Au4CuSi (P4/mmm)

The starting structure is a calculated one from the Alexandria database (agm003747831).

The geometry is from r2SCAN (our DFT code, 500 eV cutoff) under symmetry constraints. Values from PBEsol (our DFT code) follow a separate relaxation.

Computing times, on virtual CPUs of a shared AMD EPYC server
Method | k-points | One run
r2SCAN (our DFT code) | 8×8×6 | 44 s on 1 CPU
PBEsol (our DFT code) | 8×8×6 | 30 s on 1 CPU
r2SCAN+SOC (our DFT code) | 8×8×6 | 51 s on 2 CPUs
HSE06 (our DFT code) | 7×7×5 | 39 s on 4 CPUs
HISS (our DFT code) | 7×7×5 | 42 s on 4 CPUs
One run is the wall time to compute the 6-atom cell from scratch, at fixed geometry with those k-points, plus any analysis of its bands, orbitals and charges, which differs between methods.

The plasma energy is the unscreened one, from the bands' slopes on the Fermi surface, which was sampled on a fine grid of its own, and not on the k-mesh. It is not the plasmon's energy, which is shifted by transitions between bands. Among metals that have been measured, Drude fits to optical data mostly come within 10% of such values for simple and noble metals. They are up to about 40% lower for transition metals and their compounds, and lower still for strongly correlated ones. The mean over directions is a root mean square. Spin-orbit coupling can matter with Au: in tests on metals with 5d elements, it lowered the plasma energy by 5% typically and 17% at most. The resistivity is only the part that phonons cause in a perfect, ordered crystal, by the Boltzmann equation with harmonic phonons and no thermal expansion. In tests, half of 74 compounds measured 1.1 to 2 times r2SCAN's value, or 1.2 to 2.1 times PBEsol's, in part from their defects. A quarter measured more, carbides often several times as much, and a few about a third less than was computed. Spin-orbit coupling is left out, and can matter with Au: in tests with Ta, W, Re, Ir and Pt, leaving it out put the resistivity 4 to 36% low. The mean over directions is the inverse of the mean conductivity, and is near a polycrystal's value. A review of the runs doubts the resistivity from phonons at 300 K (mean over directions) from PBEsol (our DFT code) and r2SCAN (our DFT code), as the k-mesh, or the interpolation on it, may be too coarse.

data_Au4CuSi
_symmetry_space_group_name_H-M 'P4/mmm'
_symmetry_Int_Tables_number 123
_cell_length_a 4.298
_cell_length_b 4.298
_cell_length_c 5.728
_cell_angle_alpha 90
_cell_angle_beta 90
_cell_angle_gamma 90
loop_
_atom_site_label
_atom_site_fract_x
_atom_site_fract_y
_atom_site_fract_z
Si1 0.5 0.5 0.5
Cu1 0 0 0
Au1 0 0.5 0.2523

At 0 K, PBEsol finds no imaginary vibration in a supercell of 108 atoms. In r2SCAN it is unstable against its elements.

Property | Method and value
Formation energy (eV/atom) | r2SCAN gives 0.061, PBEsol gives 0.043
Volume per atom (Å³) | r2SCAN gives 17.63, PBEsol gives 17.26
Resistivity from phonons at 300 K (mean over directions), in μΩ cm | PBEsol gives 12.0
Drude plasma energy (mean over directions), in eV | r2SCAN gives 7.45, PBEsol gives 7.53

It has no band gap in r2SCAN. It has none in HSE06 or HISS either. GAM in the program VASP has no result, as it relaxes the parent to another structure.